Relaxed structures: CuGePSe

In CuGePSe, every Se atom was replaced by S or Te. Each began in the structure of CuGePSe, and the atoms and the lattice relaxed within its symmetry.

CuGePSe (R3m), relaxed in PBEsol (Quantum ESPRESSO):
{"group": "R3m", "cell": {"a": 3.833, "c": 18.921}, "sites": [["Cu", "3a", 0, 0, 0.9998], ["Ge", "3a", 0, 0, 0.4996], ["P", "3a", 0, 0, 0.8838], ["Se", "3a", 0, 0, 0.3741]]}

CuGePSe (R3m), relaxed in HSE06 (our DFT code):
{"group": "R3m", "cell": {"a": 3.85, "c": 19.126}, "sites": [["Cu", "3a", 0, 0, 0.9991], ["Ge", "3a", 0, 0, 0.4988], ["P", "3a", 0, 0, 0.8824], ["Se", "3a", 0, 0, 0.377]]}

CuGePSe (R3m), relaxed in HSEsol (our DFT code):
{"group": "R3m", "cell": {"a": 3.812, "c": 18.915}, "sites": [["Cu", "3a", 0, 0, 0.9995], ["Ge", "3a", 0, 0, 0.4988], ["P", "3a", 0, 0, 0.8827], ["Se", "3a", 0, 0, 0.3763]]}

CuGePS (R3m), relaxed in HSEsol (our DFT code):
{"group": "R3m", "cell": {"a": 3.723, "c": 18.35}, "sites": [["Cu", "3a", 0, 0, 0.0039], ["Ge", "3a", 0, 0, 0.4952], ["P", "3a", 0, 0, 0.882], ["S", "3a", 0, 0, 0.3763]]}

CuGePTe (R3m), relaxed in PBEsol (Quantum ESPRESSO):
{"group": "R3m", "cell": {"a": 3.996, "c": 19.835}, "sites": [["Cu", "3a", 0, 0, 0.0065], ["Ge", "3a", 0, 0, 0.4937], ["P", "3a", 0, 0, 0.1168], ["Te", "3a", 0, 0, 0.6257]]}

CuGePTe (R3m), relaxed in HSE06 (our DFT code):
{"group": "R3m", "cell": {"a": 4.001, "c": 19.987}, "sites": [["Cu", "3a", 0, 0, 0.9942], ["Ge", "3a", 0, 0, 0.5045], ["P", "3a", 0, 0, 0.8827], ["Te", "3a", 0, 0, 0.3759]]}

CuGePTe (R3m), relaxed in HSEsol (our DFT code):
{"group": "R3m", "cell": {"a": 3.961, "c": 19.773}, "sites": [["Cu", "3a", 0, 0, 0.9944], ["Ge", "3a", 0, 0, 0.5045], ["P", "3a", 0, 0, 0.883], ["Te", "3a", 0, 0, 0.3754]]}

CuGePS (R3m), held on the lattice of CuGePSe, relaxed in r2SCAN (our DFT code):
{"group": "R3m", "cell": {"a": 3.846, "c": 19.053}, "sites": [["Cu", "3a", 0, 0, 0.9981], ["Ge", "3a", 0, 0, 0.5045], ["P", "3a", 0, 0, 0.1176], ["S", "3a", 0, 0, 0.6226]]}

CuGePS (R3m), held on the lattice of CuGePSe, relaxed in PBEsol (Quantum ESPRESSO):
{"group": "R3m", "cell": {"a": 3.833, "c": 18.921}, "sites": [["Cu", "3a", 0, 0, 0.0035], ["Ge", "3a", 0, 0, 0.4954], ["P", "3a", 0, 0, 0.8831], ["S", "3a", 0, 0, 0.3753]]}

CuGePS (R3m), held on the lattice of CuGePSe, relaxed in HSE06 (our DFT code):
{"group": "R3m", "cell": {"a": 3.85, "c": 19.125}, "sites": [["Cu", "3a", 0, 0, 0.0028], ["Ge", "3a", 0, 0, 0.4949], ["P", "3a", 0, 0, 0.8809], ["S", "3a", 0, 0, 0.3788]]}

CuGePS (R3m), held on the lattice of CuGePSe, relaxed in HSEsol (our DFT code):
{"group": "R3m", "cell": {"a": 3.813, "c": 18.914}, "sites": [["Cu", "3a", 0, 0, 0.0033], ["Ge", "3a", 0, 0, 0.4949], ["P", "3a", 0, 0, 0.8813], ["S", "3a", 0, 0, 0.3778]]}
